Crystal record: Ca2AuO3 (C2/m)

Ca2AuO3 was modelled from Ca2AgO3 (C2/m) by replacing Ag by Au.

Method
Structure relaxed by r2SCAN in the program VASP. Also run on that structure: RPA@r2SCAN (VASP). Relaxed separately: PBEsol (VASP) and the machine-learned potential SevenNet-l3i5.

Computing times, on virtual CPUs of a shared Intel Xeon server
Method | k-points | One run
r2SCAN (VASP) | 9×9×11 | not given
r2SCAN (GPAW) | 9×9×11 | 8.4 min on 8 CPUs
PBEsol (VASP) | 9×9×11 | not given
OFR2 (VASP) | 9×9×11 | not given
RPA@r2SCAN (VASP) | n/a | not given
SevenNet-l3i5 | n/a | under 1 s on 1 CPU
One run is the wall time to compute the 6-atom cell from scratch, at fixed geometry with those k-points, plus any analysis of its bands, orbitals and charges, which differs between methods. The RPA's time for a cell covers about twenty starts of its program, on the primitive cell and several k-meshes, which count as one run.

A machine-learned potential finds that this structure, once disturbed, distorts and gains at least 79 meV per atom. The RPA's numerical error is about 5 meV per atom in a crystal with a clear gap and 15 in one without, or at times three times that, so it doesn't resolve smaller differences. The density of states is a broadened average over interpolated bands, and can be 20% or more from the value at the Fermi level itself.

Properties
Formation energy (eV/atom): r2SCAN gives −2.168, PBEsol gives −2.046, RPA@r2SCAN gives −2.100, SevenNet-l3i5 gives −1.936
Volume per atom (Å³): r2SCAN gives 13.86, PBEsol gives 13.58, SevenNet-l3i5 gives 14.40
Bulk modulus (GPa): SevenNet-l3i5 gives 81
Density of states within 0.4 eV of E_F (states/eV per atom): r2SCAN gives 0.09, PBEsol gives 0.09

It has no band gap in r2SCAN, and the states at the Fermi level are mainly Au d and O p. The hybrid HSE06 in the program VASP has no result, as it failed a test of convergence.

Stability
At 0 K, SevenNet-l3i5 finds it unstable, with imaginary vibration in a supercell of 48 atoms (down to 423i cm⁻¹).

Structure
The crystal is monoclinic, C2/m (No. 12), with a = 10.306 Å, b = 4.693 Å, c = 3.484 Å, β = 99.2°. Its sites are O 2b (0, 1/2, 0), 4i (0.1775, 0, 0.781); Ca 4i (0.3349, 0, 0.353); Au 2a (0, 0, 0).